Relaxed structures: Na

In pure Na, every Na atom was replaced by Li, Mg or Y. Each began in the structure of Na, and the atoms and the lattice relaxed within its symmetry.

Na (P63/mmc), relaxed in RPBE (VASP):
{"group": "P6_3/mmc", "cell": {"a": 3.812, "c": 6.261}, "sites": [["Na", "2c", "1/3", "2/3", 0.25]]}

Li (P63/mmc), relaxed in RPBE (VASP):
{"group": "P6_3/mmc", "cell": {"a": 3.104, "c": 5.056}, "sites": [["Li", "2c", "1/3", "2/3", 0.25]]}

Y (P63/mmc), relaxed in RPBE (VASP):
{"group": "P6_3/mmc", "cell": {"a": 3.699, "c": 5.736}, "sites": [["Y", "2c", "1/3", "2/3", 0.25]]}
